Relaxed structures: BaZnPF

One point defect at a time was put into BaZnPF: F vacancy; P-on-Zn antisite; Li interstitial. The perfect cell has 32 atoms. Its lattice was held, and the atoms relaxed.

BaZnPF (P4/nmm), relaxed in PBE (VASP):
{"group": "P4/nmm", "origin": 2, "cell": {"a": 4.171, "c": 9.519}, "sites": [["Ba", "2c", 0.25, 0.25, 0.3308], ["F", "2b", 0.25, 0.75, 0.5], ["P", "2c", 0.25, 0.25, 0.8513], ["Zn", "2a", 0.25, 0.75, 0]]}

A neutral F vacancy in BaZnPF (P4/nmm), 32-atom cell, relaxed in PBE (VASP):
{"group": "I-4m2", "cell": {"a": 8.342, "c": 19.039}, "sites": [["Ba", "8i", 0, 0.2399, 0.1557], ["Ba", "8i", 0, 0.2456, 0.6662], ["F", "2d", 0, 0.5, 0.75], ["F", "4e", 0, 0, 0.2463], ["F", "8h", 0.233, 0.267, 0.25], ["P", "8i", 0, 0.2503, 0.4256], ["P", "8i", 0, 0.2517, 0.9269], ["Zn", "2a", 0, 0, 0], ["Zn", "2b", 0, 0, 0.5], ["Zn", "4f", 0, 0.5, 0.5003], ["Zn", "8g", 0.2477, 0.2477, 0.5]]}

A neutral P-on-Zn antisite in BaZnPF (P4/nmm), 32-atom cell, spin-polarized, relaxed in PBE (VASP):
{"group": "I-4m2", "cell": {"a": 8.342, "c": 19.039}, "sites": [["Ba", "8i", 0, 0.2498, 0.6647], ["Ba", "8i", 0, 0.2506, 0.1646], ["F", "2c", 0, 0.5, 0.25], ["F", "2d", 0, 0.5, 0.75], ["F", "4e", 0, 0, 0.2485], ["F", "8h", 0.2494, 0.2506, 0.75], ["P", "2a", 0, 0, 0], ["P", "8i", 0, 0.2485, 0.4244], ["P", "8i", 0, 0.2508, 0.9325], ["Zn", "2b", 0, 0, 0.5], ["Zn", "4f", 0, 0.5, 0.0017], ["Zn", "8g", 0.2434, 0.2434, 0.5]]}

A neutral Li interstitial in BaZnPF (P4/nmm), 32-atom cell, relaxed in PBE (VASP):
{"group": "I4mm", "cell": {"a": 8.342, "c": 19.039}, "sites": [["Ba", "2a", 0, 0, 0.1422], ["Ba", "2a", 0, 0, 0.6639], ["Ba", "4b", 0, 0.5, 0.1673], ["Ba", "8c", 0.2433, 0.2433, 0.8398], ["F", "8d", 0, 0.2278, 0.2547], ["F", "8d", 0, 0.2524, 0.7509], ["Li", "2a", 0, 0, 0.2883], ["P", "2a", 0, 0, 0.4241], ["P", "2a", 0, 0, 0.9302], ["P", "4b", 0, 0.5, 0.4254], ["P", "8c", 0.2477, 0.2477, 0.573], ["Zn", "8d", 0, 0.2501, 0.4992], ["Zn", "8d", 0, 0.2558, 0]]}
